Crystal record: Ti2AlRuN4 (P-6m2)

This crystal was derived from Ti2MoRuN4 (P-6m2; itself made from MoN by substitution) by replacing Mo by Zr, then replacing Zr by Al.

Structure relaxed by r2SCAN in our DFT code. Also run on that structure: RPA@r2SCAN (VASP). Relaxed separately: the hybrid HSE06 (our DFT code) and the machine-learned potential PET-OMat-S.

Computing times, on virtual CPUs of a shared AMD EPYC server
Method | k-points | One run
r2SCAN (our DFT code) | 14×14×3 | 35 s on 1 CPU
r2SCAN (GPAW) | 14×14×3 | not given
r2SCAN+D3(BJ)-ATM (our DFT code) | 14×14×3 | 21 s on 1 CPU
MS-PBEl (VASP) | 14×14×3 | not given
HSE03 (our DFT code) | 11×11×3 | 58 s on 2 CPUs
HSE06 (our DFT code) | 11×11×3 | 69 s on 2 CPUs
RPA@r2SCAN (VASP) | n/a | not given
PET-OMat-S | n/a | under 1 s on 1 CPU
One run is the wall time to compute the 8-atom cell from scratch, at fixed geometry with those k-points, plus any analysis of its bands, orbitals and charges, which differs between methods. The RPA's time for a cell covers about twenty starts of its program, on the primitive cell and several k-meshes, which count as one run.

A machine-learned potential finds that this structure, once disturbed, distorts and gains at least 262 meV per atom. The RPA's numerical error is about 5 meV per atom in a crystal with a clear gap and 15 in one without, or at times three times that, so it doesn't resolve smaller differences. HSE06 tends to make a metal's bands too wide and its moments too large, so a GGA is often nearer to measurement. The density of states is a broadened average over interpolated bands, and can be 20% or more from the value at the Fermi level itself.

The crystal is hexagonal (P-6m2). Its primitive cell in POSCAR format:
Ti2AlRuN4
1.0
2.8796 0 0
-1.4398 2.4938 0
0 0 10.6664
N Ti Al Ru
4 2 1 1
Direct
0.3333 0.6667 0.118
0.6667 0.3333 0.3568
0.6667 0.3333 0.6432
0.3333 0.6667 0.882
0 0 0.2467
0 0 0.7533
0 0 0
0 0 0.5

Property | Method and value
Formation energy (eV/atom) | r2SCAN gives −0.832, HSE06 gives −0.685, RPA@r2SCAN gives −0.715, PET-OMat-S gives −0.737
Volume per atom (Å³) | r2SCAN gives 9.57, HSE06 gives 9.41, PET-OMat-S gives 9.68
Density of states at E_F (states/eV per atom) | r2SCAN gives 0.35, HSE06 gives 0.29
Highest phonon at Γ (cm⁻¹) | HSE06 gives 765, PET-OMat-S gives 706

It has no band gap in r2SCAN, and the states at the Fermi level are mainly Ru d and Ti d. It has none in HSE03 or HSE06 either.

At 0 K, PBEsol in our DFT code finds it unstable, with imaginary vibration at the zone centre (down to 154i cm⁻¹).